Relaxed structures: NaCa2AgBr6

In NaCa2AgBr6, one Ca atom in 6 (site 1 of 2) was replaced by Mg, In or Lu. All runs used one cell of 30 atoms, in which the atoms and the lattice relaxed.

NaCa2AgBr6 (R3), relaxed in PBEsol (VASP):
{"group": "R3", "cell": {"a": 7.21, "c": 19.645}, "sites": [["Ag", "3a", 0, 0, 0.4967], ["Br", "9b", 0.0084, 0.6978, 0.3991], ["Br", "9b", 0.0197, 0.3501, 0.5644], ["Ca", "3a", 0, 0, 0.3043], ["Ca", "3a", 0, 0, 0.8055], ["Na", "3a", 0, 0, 0.9991]]}

Mg substituting for Ca (site 1 of 2) in NaCa2AgBr6 (R3), 1 in 6, relaxed in r2SCAN (VASP):
30
Lattice="3.614 6.2596 0 3.614 -6.2596 0 0 0 -19.7156" pbc="T T T"
Br 4.793 -3.987 -18.522
Br 1.379 -2.157 -18.522
Br 4.67 -0.116 -18.522
Ca 3.614 2.087 -17.014
Ag 3.614 -2.087 -16.538
Br 2.467 0.119 -15.18
Br 5.892 2.077 -15.18
Br 2.483 4.064 -15.18
Ca 0 0 -13.67
Na 3.614 2.087 -13.188
Br 4.711 -4.302 -11.819
Br 1.147 -1.928 -11.819
Br 4.985 -0.029 -11.819
Ca 3.614 -2.087 -10.353
Ag 0 0 -9.813
Br 2.462 -4.034 -8.503
Br 5.876 -2.11 -8.503
Br 2.504 -0.115 -8.503
Ca 3.614 2.087 -7.006
Na 3.614 -2.087 -6.463
Br 4.948 0.185 -5.212
Br 1.3 1.882 -5.212
Br 4.594 4.193 -5.212
Mg 0 0 -3.831
Ag 3.614 2.087 -3.295
Br 2.569 -4.354 -2.154
Br 6.1 -1.858 -2.154
Br 2.173 -0.048 -2.154
Ca 3.614 -2.087 -0.682
Na 0 0 -0.079

Mg substituting for Ca (site 1 of 2) in NaCa2AgBr6 (R3), 1 in 6, relaxed in PBEsol (VASP):
30
Lattice="3.5805 6.2017 0 3.5805 -6.2017 0 0 0 -19.4972" pbc="T T T"
Br 4.748 -3.929 -18.303
Br 1.384 -2.147 -18.303
Br 4.609 -0.125 -18.303
Ca 3.581 2.067 -16.811
Ag 3.581 -2.067 -16.381
Br 2.461 0.093 -15.011
Br 5.85 2.085 -15.011
Br 2.43 4.024 -15.011
Ca 0 0 -13.535
Na 3.581 2.067 -13.021
Br 4.645 -4.274 -11.675
Br 1.137 -1.885 -11.675
Br 4.96 -0.042 -11.675
Ca 3.581 -2.067 -10.223
Ag 0 0 -9.741
Br 2.461 -4.022 -8.409
Br 5.833 -2.059 -8.409
Br 2.447 -0.12 -8.409
Ca 3.581 2.067 -6.955
Na 3.581 -2.067 -6.365
Br 4.898 0.208 -5.153
Br 1.312 1.855 -5.153
Br 4.532 4.138 -5.153
Mg 0 0 -3.771
Ag 3.581 2.067 -3.319
Br 2.511 -4.309 -2.13
Br 6.057 -1.873 -2.13
Br 2.174 -0.02 -2.13
Ca 3.581 -2.067 -0.679
Na 0 0 -0.083

In substituting for Ca (site 1 of 2) in NaCa2AgBr6 (R3), 1 in 6, spin-polarized, relaxed in r2SCAN (VASP):
30
Lattice="3.6433 6.3103 0 3.6433 -6.3103 0 0 0 -19.8581" pbc="T T T"
Br 4.8 -4.043 -18.56
Br 1.385 -2.135 -18.56
Br 4.745 -0.132 -18.56
Ca 3.643 2.103 -17.12
Ag 3.643 -2.103 -16.586
Br 2.495 0.132 -15.267
Br 5.925 2.095 -15.267
Br 2.51 4.084 -15.267
Ca 0 0 -13.802
Na 3.643 2.103 -13.281
Br 4.736 -4.339 -11.94
Br 1.16 -1.932 -11.94
Br 5.033 -0.039 -11.94
Ca 3.643 -2.103 -10.496
Ag 0 0 -9.965
Br 2.497 -4.076 -8.643
Br 5.925 -2.11 -8.643
Br 2.508 -0.124 -8.643
Ca 3.643 2.103 -7.183
Na 3.643 -2.103 -6.662
Br 4.783 0.167 -5.307
Br 1.397 2.084 -5.307
Br 4.75 4.059 -5.307
In 0 0 -3.895
Ag 3.643 2.103 -3.325
Br 2.497 -4.32 -2.025
Br 6.137 -1.988 -2.025
Br 2.297 -0.002 -2.025
Ca 3.643 -2.103 -0.551
Na 0 0 -0.081

In substituting for Ca (site 1 of 2) in NaCa2AgBr6 (R3), 1 in 6, spin-polarized, relaxed in PBEsol (VASP):
30
Lattice="3.6128 6.2576 0 3.6128 -6.2576 0 0 0 -19.5804" pbc="T T T"
Br 4.76 -3.982 -18.291
Br 1.397 -2.132 -18.291
Br 4.681 -0.144 -18.291
Ca 3.613 2.086 -16.871
Ag 3.613 -2.086 -16.382
Br 2.494 0.107 -15.057
Br 5.886 2.106 -15.057
Br 2.459 4.045 -15.057
Ca 0 0 -13.633
Na 3.613 2.086 -13.068
Br 4.672 -4.316 -11.766
Br 1.152 -1.887 -11.766
Br 5.015 -0.054 -11.766
Ca 3.613 -2.086 -10.342
Ag 0 0 -9.854
Br 2.495 -4.066 -8.527
Br 5.886 -2.064 -8.527
Br 2.457 -0.128 -8.527
Ca 3.613 2.086 -7.109
Na 3.613 -2.086 -6.544
Br 4.743 0.196 -5.223
Br 1.411 2.053 -5.223
Br 4.685 4.009 -5.223
In 0 0 -3.822
Ag 3.613 2.086 -3.314
Br 2.293 0.029 -1.997
Br 6.054 1.971 -1.997
Br 2.491 4.257 -1.997
Ca 3.613 -2.086 -0.564
Na 0 0 -0.052

Lu substituting for Ca (site 1 of 2) in NaCa2AgBr6 (R3), 1 in 6, spin-polarized, relaxed in r2SCAN (VASP):
30
Lattice="3.6864 6.385 0 3.6864 -6.385 0 0 0 -19.4563" pbc="T T T"
Na 0 0 -19.389
Br 4.891 -4.041 -18.22
Br 1.428 -2.215 -18.22
Br 4.74 -0.129 -18.22
Ca 3.686 2.128 -16.759
Ag 3.686 -2.128 -16.153
Br 2.517 0.144 -14.954
Br 5.99 2.107 -14.954
Br 2.553 4.133 -14.954
Ca 0 0 -13.481
Na 3.686 2.128 -12.897
Br 4.766 -4.406 -11.662
Br 1.174 -1.925 -11.662
Br 5.119 -0.054 -11.662
Ca 3.686 -2.128 -10.281
Ag 0 0 -9.496
Br 2.402 -4.086 -8.469
Br 6.024 -2.261 -8.469
Br 2.633 -0.038 -8.469
Na 3.686 -2.128 -6.673
Ca 3.686 2.128 -6.719
Br 4.708 -4.404 -5.321
Br 1.204 -1.875 -5.321
Br 5.147 -0.105 -5.321
Lu 0 0 -3.778
Ag 3.686 2.128 -3.53
Br 2.657 -4.438 -2.057
Br 6.201 -1.865 -2.057
Br 2.201 -0.083 -2.057
Ca 3.686 -2.128 -0.59

Lu substituting for Ca (site 1 of 2) in NaCa2AgBr6 (R3), 1 in 6, spin-polarized, relaxed in PBEsol (VASP):
30
Lattice="3.6488 6.3199 0 3.6488 -6.3199 0 0 0 -19.199" pbc="T T T"
Na 0 0 -19.143
Br 4.847 -3.982 -17.999
Br 1.426 -2.206 -17.999
Br 4.674 -0.132 -17.999
Ca 3.649 2.107 -16.544
Ag 3.649 -2.107 -16.013
Br 2.509 0.116 -14.77
Br 5.942 2.115 -14.77
Br 2.495 4.088 -14.77
Ca 0 0 -13.347
Na 3.649 2.107 -12.739
Br 4.704 -4.371 -11.5
Br 1.16 -1.889 -11.5
Br 5.082 -0.06 -11.5
Ca 3.649 -2.107 -10.128
Ag 0 0 -9.531
Br 2.464 -4.078 -8.322
Br 5.948 -2.147 -8.322
Br 2.534 -0.095 -8.322
Ca 3.649 2.107 -6.827
Na 3.649 -2.107 -6.415
Br 5.001 0.103 -5.154
Br 1.238 1.938 -5.154
Br 4.708 4.279 -5.154
Lu 0 0 -3.71
Ag 3.649 2.107 -3.344
Br 2.576 -4.371 -2.072
Br 6.146 -1.903 -2.072
Br 2.224 -0.045 -2.072
Ca 3.649 -2.107 -0.61
